Relaxed structures: Pb2HfTiO6

Biaxial strain was applied to Pb2HfTiO6 in the (100) plane. Positive strain is tensile. Indices refer to the conventional cell of the ordered crystal (I4mm). On the tetragonal axes of the simpler crystal in which Ti and Hf aren't told apart, (100) is of the type {110}. The atoms and the rest of the lattice relaxed, so that the only stress is the imposed one.

Pb2HfTiO6 (I4mm), relaxed in r2SCAN (VASP):
{"group": "I4mm", "cell": {"a": 5.678, "c": 8.233}, "sites": [["Hf", "2a", 0, 0, 0.273], ["O", "2a", 0, 0, 0.0362], ["O", "2a", 0, 0, 0.5499], ["O", "8c", 0.2443, 0.2443, 0.8037], ["Pb", "4b", 0, 0.5, 0.4979], ["Ti", "2a", 0, 0, 0.774]]}

Pb2HfTiO6 (I4mm), -2% biaxial strain in the (100) plane, relaxed in r2SCAN (VASP):
{"group": "Imm2", "cell": {"a": 5.564, "b": 5.76, "c": 8.069}, "sites": [["Hf", "2a", 0, 0, 0.7239], ["O", "2a", 0, 0, 0.4533], ["O", "2a", 0, 0, 0.9669], ["O", "8e", 0.2451, 0.2432, 0.199], ["Pb", "2b", 0, 0.5, 0.4981], ["Pb", "2b", 0, 0.5, 0.9948], ["Ti", "2a", 0, 0, 0.2231]]}

Pb2HfTiO6 (I4mm), -2% biaxial strain in the (100) plane, relaxed in PBEsol (VASP):
{"group": "Imm2", "cell": {"a": 5.543, "b": 5.744, "c": 8.022}, "sites": [["Hf", "2a", 0, 0, 0.7234], ["O", "2a", 0, 0, 0.4541], ["O", "2a", 0, 0, 0.9681], ["O", "8e", 0.2448, 0.2429, 0.1993], ["Pb", "2b", 0, 0.5, 0.4969], ["Pb", "2b", 0, 0.5, 0.9934], ["Ti", "2a", 0, 0, 0.2229]]}

Pb2HfTiO6 (I4mm), -1% biaxial strain in the (100) plane, relaxed in r2SCAN (VASP):
{"group": "Imm2", "cell": {"a": 5.621, "b": 5.718, "c": 8.152}, "sites": [["Hf", "2a", 0, 0, 0.7255], ["O", "2a", 0, 0, 0.4518], ["O", "2a", 0, 0, 0.9654], ["O", "8e", 0.2446, 0.2438, 0.1975], ["Pb", "2b", 0, 0.5, 0.5001], ["Pb", "2b", 0, 0.5, 0.9987], ["Ti", "2a", 0, 0, 0.2246]]}

Pb2HfTiO6 (I4mm), -1% biaxial strain in the (100) plane, relaxed in PBEsol (VASP):
{"group": "Imm2", "cell": {"a": 5.6, "b": 5.699, "c": 8.104}, "sites": [["Hf", "2a", 0, 0, 0.7248], ["O", "2a", 0, 0, 0.4528], ["O", "2a", 0, 0, 0.9666], ["O", "8e", 0.2443, 0.2434, 0.1978], ["Pb", "2b", 0, 0.5, 0.4988], ["Pb", "2b", 0, 0.5, 0.9972], ["Ti", "2a", 0, 0, 0.2244]]}

Pb2HfTiO6 (I4mm), +1% biaxial strain in the (100) plane, relaxed in r2SCAN (VASP):
{"group": "Imm2", "cell": {"a": 5.64, "b": 5.735, "c": 8.316}, "sites": [["Hf", "2a", 0, 0, 0.7285], ["O", "2a", 0, 0, 0.4481], ["O", "2a", 0, 0, 0.9622], ["O", "8e", 0.2447, 0.2441, 0.1951], ["Pb", "2b", 0, 0.5, 0.0042], ["Pb", "2b", 0, 0.5, 0.5053], ["Ti", "2a", 0, 0, 0.2273]]}

Pb2HfTiO6 (I4mm), +1% biaxial strain in the (100) plane, relaxed in PBEsol (VASP):
{"group": "Imm2", "cell": {"a": 5.616, "b": 5.713, "c": 8.267}, "sites": [["Hf", "2a", 0, 0, 0.7276], ["O", "2a", 0, 0, 0.4495], ["O", "2a", 0, 0, 0.9634], ["O", "8e", 0.2443, 0.2436, 0.1955], ["Pb", "2b", 0, 0.5, 0.0027], ["Pb", "2b", 0, 0.5, 0.5039], ["Ti", "2a", 0, 0, 0.2271]]}

Pb2HfTiO6 (I4mm), +2% biaxial strain in the (100) plane, relaxed in r2SCAN (VASP):
{"group": "Imm2", "cell": {"a": 5.605, "b": 5.791, "c": 8.399}, "sites": [["Hf", "2a", 0, 0, 0.73], ["O", "2a", 0, 0, 0.4458], ["O", "2a", 0, 0, 0.9605], ["O", "8e", 0.2451, 0.244, 0.1942], ["Pb", "2b", 0, 0.5, 0.0063], ["Pb", "2b", 0, 0.5, 0.5083], ["Ti", "2a", 0, 0, 0.2284]]}

Pb2HfTiO6 (I4mm), +2% biaxial strain in the (100) plane, relaxed in PBEsol (VASP):
{"group": "Imm2", "cell": {"a": 5.579, "b": 5.77, "c": 8.349}, "sites": [["Hf", "2a", 0, 0, 0.729], ["O", "2a", 0, 0, 0.4475], ["O", "2a", 0, 0, 0.9618], ["O", "8e", 0.2447, 0.2435, 0.1945], ["Pb", "2b", 0, 0.5, 0.0047], ["Pb", "2b", 0, 0.5, 0.5068], ["Ti", "2a", 0, 0, 0.2283]]}

Pb2HfTiO6 (I4mm), +2% biaxial strain in the (100) plane, other dimensions held, relaxed in r2SCAN (VASP):
{"group": "Imm2", "cell": {"a": 5.678, "b": 5.791, "c": 8.399}, "sites": [["Hf", "2a", 0, 0, 0.7298], ["O", "2a", 0, 0, 0.4446], ["O", "2a", 0, 0, 0.9601], ["O", "8e", 0.2452, 0.2445, 0.1939], ["Pb", "2b", 0, 0.5, 0.0084], ["Pb", "2b", 0, 0.5, 0.5096], ["Ti", "2a", 0, 0, 0.2278]]}

Pb2HfTiO6 (I4mm), +2% biaxial strain in the (100) plane, other dimensions held, relaxed in PBEsol (VASP):
{"group": "Imm2", "cell": {"a": 5.656, "b": 5.77, "c": 8.349}, "sites": [["Hf", "2a", 0, 0, 0.7287], ["O", "2a", 0, 0, 0.4462], ["O", "2a", 0, 0, 0.9613], ["O", "8e", 0.2447, 0.2441, 0.1942], ["Pb", "2b", 0, 0.5, 0.0072], ["Pb", "2b", 0, 0.5, 0.5083], ["Ti", "2a", 0, 0, 0.2275]]}
